Relaxed structures: Pt2Ag3

In Pt2Ag3, every Pt atom was replaced by Co, Pd, Ir or Au. Each began in the structure of Pt2Ag3, and the atoms and the lattice relaxed within its symmetry.

Pt2Ag3 (R-3m), relaxed in r2SCAN (VASP):
{"group": "R-3m", "cell": {"a": 2.814, "c": 35.501}, "sites": [["Ag", "3a", 0, 0, 0], ["Ag", "6c", 0, 0, 0.2004], ["Pt", "6c", 0, 0, 0.3997]]}

Pt2Ag3 (R-3m), relaxed in PBEsol (VASP):
{"group": "R-3m", "cell": {"a": 2.789, "c": 35.04}, "sites": [["Ag", "3a", 0, 0, 0], ["Ag", "6c", 0, 0, 0.2003], ["Pt", "6c", 0, 0, 0.3998]]}

Co2Ag3 (R-3m), spin-polarized, unstable to distortion according to a learned potential, relaxed in r2SCAN (VASP):
{"group": "R-3m", "cell": {"a": 2.74, "c": 34.619}, "sites": [["Ag", "3a", 0, 0, 0], ["Ag", "6c", 0, 0, 0.203], ["Co", "6c", 0, 0, 0.3987]]}

Co2Ag3 (R-3m), spin-polarized, unstable to distortion according to a learned potential, relaxed in PBEsol (VASP):
{"group": "R-3m", "cell": {"a": 2.708, "c": 33.753}, "sites": [["Ag", "3a", 0, 0, 0], ["Ag", "6c", 0, 0, 0.2031], ["Co", "6c", 0, 0, 0.3985]]}

Pd2Ag3 (R-3m), relaxed in PBEsol (VASP):
{"group": "R-3m", "cell": {"a": 2.808, "c": 34.398}, "sites": [["Ag", "3a", 0, 0, 0], ["Ag", "6c", 0, 0, 0.2009], ["Pd", "6c", 0, 0, 0.3996]]}

Ir2Ag3 (R-3m), relaxed in PBEsol (VASP):
{"group": "R-3m", "cell": {"a": 2.744, "c": 35.319}, "sites": [["Ag", "3a", 0, 0, 0], ["Ag", "6c", 0, 0, 0.2005], ["Ir", "6c", 0, 0, 0.3997]]}

Au2Ag3 (R-3m), relaxed in PBEsol (VASP):
{"group": "R-3m", "cell": {"a": 2.877, "c": 35.037}, "sites": [["Ag", "3a", 0, 0, 0], ["Ag", "6c", 0, 0, 0.1996], ["Au", "6c", 0, 0, 0.4]]}

Au2Ag3 (R-3m), held on the lattice of Pt2Ag3, relaxed in r2SCAN (VASP):
{"group": "R-3m", "cell": {"a": 2.814, "c": 35.499}, "sites": [["Ag", "3a", 0, 0, 0], ["Ag", "6c", 0, 0, 0.1994], ["Au", "6c", 0, 0, 0.4001]]}

Au2Ag3 (R-3m), held on the lattice of Pt2Ag3, relaxed in PBEsol (VASP):
{"group": "R-3m", "cell": {"a": 2.789, "c": 35.041}, "sites": [["Ag", "3a", 0, 0, 0], ["Ag", "6c", 0, 0, 0.1994], ["Au", "6c", 0, 0, 0.4002]]}
